Relaxed structures: Fe2Pt2Ni5

The outermost plane of Ni on both faces of a (100) film of Fe2Pt2Ni5 was replaced by Mn, Co or Pd. The film has 18 atoms in its cell. They relaxed, at the in-plane lattice that an earlier step gave it.

A (100) film of Fe2Pt2Ni5, about 12 Å thick (on the ordered crystal's own axes), spin-polarized, relaxed in PBEsol:
18
Lattice="2.598 0 0 0 6.8194 0 0 0 23.4062" pbc="T T F"
Pt 1.299 3.001 6.521
Ni 0 5.19 6.842
Ni 1.299 0.458 7.004
Fe 0 2.023 8.505
Ni 1.299 4.176 8.724
Fe 0 6.397 8.871
Ni 1.299 1.147 10.391
Ni 0 3.208 10.679
Pt 1.299 5.398 10.896
Pt 0 0.375 12.51
Ni 1.299 2.565 12.727
Ni 0 4.626 13.015
Fe 1.299 6.195 14.535
Ni 0 1.597 14.682
Fe 1.299 3.75 14.901
Ni 0 5.315 16.402
Ni 1.299 0.583 16.564
Pt 0 2.772 16.885

A (100) film of Fe2Pt2Ni5, about 12 Å thick (on the ordered crystal's own axes), with Mn for the outermost Ni, spin-polarized, relaxed in PBEsol:
18
Lattice="2.598 0 0 0 6.8194 0 0 0 23.3639" pbc="T T F"
Pt 1.299 2.812 6.42
Mn 0 4.98 6.641
Mn 1.299 0.361 6.873
Fe 0 2.075 8.529
Ni 1.299 4.22 8.656
Fe 0 6.429 8.851
Ni 1.299 1.161 10.397
Ni 0 3.222 10.664
Pt 1.299 5.411 10.856
Pt 0 0.362 12.508
Ni 1.299 2.551 12.7
Ni 0 4.612 12.967
Fe 1.299 6.163 14.513
Ni 0 1.553 14.708
Fe 1.299 3.698 14.835
Mn 0 5.412 16.491
Mn 1.299 0.793 16.723
Pt 0 2.961 16.944

A (100) film of Fe2Pt2Ni5, about 12 Å thick (on the ordered crystal's own axes), with Co for the outermost Ni, spin-polarized, relaxed in PBEsol:
18
Lattice="2.598 0 0 0 6.8194 0 0 0 23.3639" pbc="T T F"
Pt 1.299 3.009 6.471
Co 0 5.215 6.863
Co 1.299 0.468 7.018
Fe 0 2.04 8.471
Ni 1.299 4.202 8.681
Fe 0 6.391 8.862
Ni 1.299 1.159 10.366
Ni 0 3.209 10.651
Pt 1.299 5.394 10.882
Pt 0 0.379 12.482
Ni 1.299 2.564 12.713
Ni 0 4.614 12.998
Fe 1.299 6.201 14.502
Ni 0 1.571 14.683
Fe 1.299 3.733 14.893
Co 0 5.305 16.346
Co 1.299 0.558 16.501
Pt 0 2.763 16.893

A (100) film of Fe2Pt2Ni5, about 12 Å thick (on the ordered crystal's own axes), with Pd for the outermost Ni, spin-polarized, relaxed in PBEsol:
18
Lattice="2.598 0 0 0 6.8194 0 0 0 23.3639" pbc="T T F"
Pt 1.299 2.943 6.422
Pd 0 5.132 6.6
Pd 1.299 0.494 6.797
Fe 0 2.06 8.505
Ni 1.299 4.15 8.712
Fe 0 6.4 8.851
Ni 1.299 1.141 10.367
Ni 0 3.21 10.666
Pt 1.299 5.4 10.871
Pt 0 0.373 12.493
Ni 1.299 2.563 12.698
Ni 0 4.632 12.997
Fe 1.299 6.192 14.513
Ni 0 1.623 14.652
Fe 1.299 3.713 14.859
Pd 0 5.279 16.567
Pd 1.299 0.641 16.764
Pt 0 2.83 16.942
